Relaxed structures: InAlO3

Biaxial strain was applied to InAlO3 in the (010) plane. Positive strain is tensile. Indices refer to the conventional cell of the ordered crystal (Imma). The atoms and the rest of the lattice relaxed, so that the only stress is the imposed one.

InAlO3 (Imma), -2% biaxial strain in the (010) plane, relaxed in PBE (VASP):
{"group": "Imma", "cell": {"a": 5.202, "b": 7.734, "c": 5.007}, "sites": [["Al", "4b", 0, 0, 0.5], ["In", "4e", 0, 0.25, 0.0302], ["O", "4e", 0, 0.25, 0.621], ["O", "8g", 0.25, 0.0657, 0.25]]}

InAlO3 (Imma), -1% biaxial strain in the (010) plane, relaxed in PBE (VASP):
{"group": "Imma", "cell": {"a": 5.255, "b": 7.664, "c": 5.058}, "sites": [["Al", "4b", 0, 0, 0.5], ["In", "4e", 0, 0.25, 0.0296], ["O", "4e", 0, 0.25, 0.6227], ["O", "8g", 0.25, 0.0657, 0.25]]}

InAlO3 (Imma), +1% biaxial strain in the (010) plane, relaxed in PBE (VASP):
{"group": "Imma", "cell": {"a": 5.362, "b": 7.542, "c": 5.16}, "sites": [["Al", "4b", 0, 0, 0.5], ["In", "4e", 0, 0.25, 0.9712], ["O", "4e", 0, 0.25, 0.3743], ["O", "8g", 0.25, 0.0656, 0.75]]}

InAlO3 (Imma), +2% biaxial strain in the (010) plane, relaxed in PBE (VASP):
{"group": "Imma", "cell": {"a": 5.415, "b": 7.489, "c": 5.211}, "sites": [["Al", "4b", 0, 0, 0.5], ["In", "4e", 0, 0.25, 0.0286], ["O", "4e", 0, 0.25, 0.6271], ["O", "8g", 0.25, 0.0655, 0.25]]}

InAlO3 (Imma), +2% biaxial strain in the (010) plane, other dimensions held, relaxed in PBE (VASP):
{"group": "Imma", "cell": {"a": 5.415, "b": 7.6, "c": 5.211}, "sites": [["Al", "4b", 0, 0, 0.5], ["In", "4e", 0, 0.25, 0.9702], ["O", "4e", 0, 0.25, 0.3722], ["O", "8g", 0.25, 0.0664, 0.75]]}
